Relaxed structures: Y3BiO7

In Y3BiO7, every Y atom was replaced by Sc or In. Each began in the structure of Y3BiO7, and the atoms and the lattice relaxed within its symmetry.

Y3BiO7 (Cmcm), relaxed in PBEsol (VASP):
{"group": "Cmcm", "cell": {"a": 7.482, "b": 10.597, "c": 7.581}, "sites": [["Bi", "4b", 0, 0.5, 0], ["O", "4c", 0, 0.1316, 0.25], ["O", "4c", 0, 0.1365, 0.75], ["O", "4c", 0, 0.4137, 0.75], ["O", "16h", 0.2102, 0.3732, 0.0295], ["Y", "4a", 0, 0, 0], ["Y", "8g", 0.234, 0.2644, 0.75]]}

Sc3BiO7 (Cmcm), unstable to distortion according to a learned potential, relaxed in PBEsol (VASP):
{"group": "Cmcm", "cell": {"a": 7.169, "b": 10.139, "c": 7.236}, "sites": [["Bi", "4b", 0, 0.5, 0], ["O", "4c", 0, 0.1339, 0.25], ["O", "4c", 0, 0.138, 0.75], ["O", "4c", 0, 0.3992, 0.75], ["O", "16h", 0.2196, 0.3711, 0.0338], ["Sc", "4a", 0, 0, 0], ["Sc", "8g", 0.2322, 0.2612, 0.75]]}

In3BiO7 (Cmcm), unstable to distortion according to a learned potential, relaxed in PBEsol (VASP):
{"group": "Cmcm", "cell": {"a": 7.286, "b": 10.378, "c": 7.464}, "sites": [["Bi", "4b", 0, 0.5, 0], ["In", "4a", 0, 0, 0], ["In", "8g", 0.2371, 0.2621, 0.75], ["O", "4c", 0, 0.1333, 0.25], ["O", "4c", 0, 0.1354, 0.75], ["O", "4c", 0, 0.4096, 0.75], ["O", "16h", 0.2158, 0.3712, 0.0298]]}

Sc3BiO7 (Cmcm), held on the lattice of Y3BiO7, relaxed in r2SCAN (VASP):
{"group": "Cmcm", "cell": {"a": 7.524, "b": 10.647, "c": 7.611}, "sites": [["Bi", "4b", 0, 0.5, 0], ["O", "4c", 0, 0.1182, 0.25], ["O", "4c", 0, 0.1508, 0.75], ["O", "4c", 0, 0.4067, 0.75], ["O", "16h", 0.2113, 0.3715, 0.039], ["Sc", "4a", 0, 0, 0], ["Sc", "8g", 0.2277, 0.2569, 0.75]]}

Sc3BiO7 (Cmcm), held on the lattice of Y3BiO7, relaxed in PBEsol (VASP):
{"group": "Cmcm", "cell": {"a": 7.482, "b": 10.597, "c": 7.581}, "sites": [["Bi", "4b", 0, 0.5, 0], ["O", "4c", 0, 0.1171, 0.25], ["O", "4c", 0, 0.1507, 0.75], ["O", "4c", 0, 0.404, 0.75], ["O", "16h", 0.2138, 0.3711, 0.0386], ["Sc", "4a", 0, 0, 0], ["Sc", "8g", 0.227, 0.2573, 0.75]]}
